Crystal record: ZnBCl5 (C2/c)

This crystal was built from ZnBF5 (C2/c) by replacing F by Cl.

Structure relaxed by HSE06 in the program VASP. Relaxed separately: r2SCAN (VASP) and the machine-learned potential SevenNet-l3i5.

Computing times, on virtual CPUs of a shared Intel Xeon server
Method | k-points | One run
HSE06 (VASP) | 3×3×2 | 6 min on 12 CPUs
r2SCAN (VASP) | 4×4×3 | 4.1 min on 6 CPUs
OFR2 (VASP) | 4×4×3 | 28 min on 2 CPUs
r2SCANh (VASP) | 2×2×2 | 2.2 min on 8 CPUs
SevenNet-l3i5 | n/a | under 1 s on 1 CPU
One run is the wall time to compute the 14-atom cell from scratch, at fixed geometry with those k-points, plus any analysis of its bands, orbitals and charges, which differs between methods. Semilocal runs correct the energies, forces and stresses of HSE06 (VASP) for a coarse k-mesh, and a single run's time leaves them out.

A machine-learned potential finds that this structure, once disturbed, distorts and gains at least 43 meV per atom. The HSE06 k-mesh is coarse, which can put its gap about 0.05 eV off.

data_ZnBCl5
_symmetry_space_group_name_H-M 'C2/c'
_symmetry_Int_Tables_number 15
_cell_length_a 8.501
_cell_length_b 10.009
_cell_length_c 8.349
_cell_angle_alpha 90
_cell_angle_beta 114.77
_cell_angle_gamma 90
loop_
_atom_site_label
_atom_site_fract_x
_atom_site_fract_y
_atom_site_fract_z
B1 0 0.3291 0.25
Cl1 0 0.0962 0.75
Cl2 0.1142 0.2254 0.1478
Cl3 0.339 0.0641 0.5789
Zn1 0 0 0

Property | Method and value
Band gap (eV) | HSE06 gives 5.05, r2SCAN gives 4.30
Formation energy (eV/atom) | HSE06 gives −1.014, r2SCAN gives −1.110, SevenNet-l3i5 gives −0.953
Volume per atom (Å³) | HSE06 gives 23.04, r2SCAN gives 22.38, SevenNet-l3i5 gives 23.91
Bulk modulus (GPa) | SevenNet-l3i5 gives 17
Harmonic-mean electron mass (m_e) | HSE06 gives 0.836, r2SCAN gives 0.903
Harmonic-mean hole mass (m_e) | HSE06 gives 2.48, r2SCAN gives 2.34

In HSE06 the gap is direct; the valence edge is mainly Cl p; the conduction edge is mainly Zn s and Cl p. Local-orbital LDA in the program SIESTA disagrees on the volume per atom, giving 20.40 Å³.

At 0 K, SevenNet-l3i5 finds it unstable, with imaginary vibration at the zone centre (down to 65i cm⁻¹).